Crystal record: TaFeNi2 (I4/mmm)

This crystal was modelled from TaFeNi2 (Amm2; itself a constructed crystal) by relaxing it anew from a structure of space group I4/mmm.

How was it computed?
The geometry is from r2SCAN (VASP, 450 eV cutoff) under symmetry constraints. Values from PBEsol (VASP) and the machine-learned potential PET-OMat-S follow a separate relaxation.

Computing times, on virtual CPUs of a shared Intel Xeon server
Method | k-points | One run
r2SCAN (VASP) | 15×15×15 | not given
r2SCAN (GPAW) | 15×15×15 | 15 min on 8 CPUs
PBEsol (VASP) | 15×15×15 | not given
PET-OMat-S | n/a | under 1 s on 1 CPU
PBEsol+DMFT (w2dynamics) | 10×10×10 | not given
One run is the wall time to compute the 4-atom cell from scratch, at fixed geometry with those k-points, plus any analysis of its bands, orbitals and charges, which differs between methods. DMFT's k-points and times are for primitive cells, which can have fewer atoms, and one run covers its bands and all the iterations of its loop.

r2SCAN tends to overstate a metal's moments. The Fermi velocity is from interpolated bands, which at times puts it 10 to 20% too low. The density of states is a broadened average over interpolated bands, and can be 20% or more from the value at the Fermi level itself. Bulk TaFeNi2 (I4/mmm) was computed with parallel spins. At its relaxed geometry under PBEsol, the lower of two antiparallel starts ends about 85 meV per magnetic atom higher, and no other order was tried. That test may not hold for r2SCAN, which finds much larger moments.

Where are the atoms?
The crystal is tetragonal (I4/mmm). Its primitive cell in extended XYZ format, in Å:
4
Lattice="-1.8214 1.8214 3.7335 1.8214 -1.8214 3.7335 1.8214 1.8214 -3.7335" pbc="T T T"
Fe 0 0 3.733
Ni 0 1.821 1.867
Ni 1.821 0 1.867
Ta 0 0 0

What does the calculation predict?
Property | r2SCAN | PBEsol | PET-OMat-S
Formation energy (eV/atom) | −0.172 | −0.253 | −0.221
Spin moment per atom (μB) | 0.55 | 0.43 | n/a
Volume per atom (Å³) | 12.39 | 12.00 | 12.50
Bulk modulus (GPa) | n/a | n/a | 170
Density of states at E_F (states/eV per atom) | 0.58 | 0.79 | n/a
Mean Fermi velocity (10⁵ m/s) | 3.6 | 2.7 | n/a

It has no band gap in r2SCAN, and the states at the Fermi level are mainly Ni d and Fe d. Dynamical mean-field theory (PBEsol+DMFT in w2dynamics; U = 6.6 eV and J = 0.82 eV on Fe d; U = 8.5 eV and J = 0.93 eV on Ni d) describes the paramagnet at 600 K. Such results depend on U and J. The paramagnet is a metal whose quasiparticles are damped, so its mass enhancement is rough. It has a mass enhancement of 2.4 and unscreened d moments of up to 1.2 μB.

What is known of its stability?
At 0 K, PET-OMat-S finds no imaginary vibration in a supercell of 32 atoms.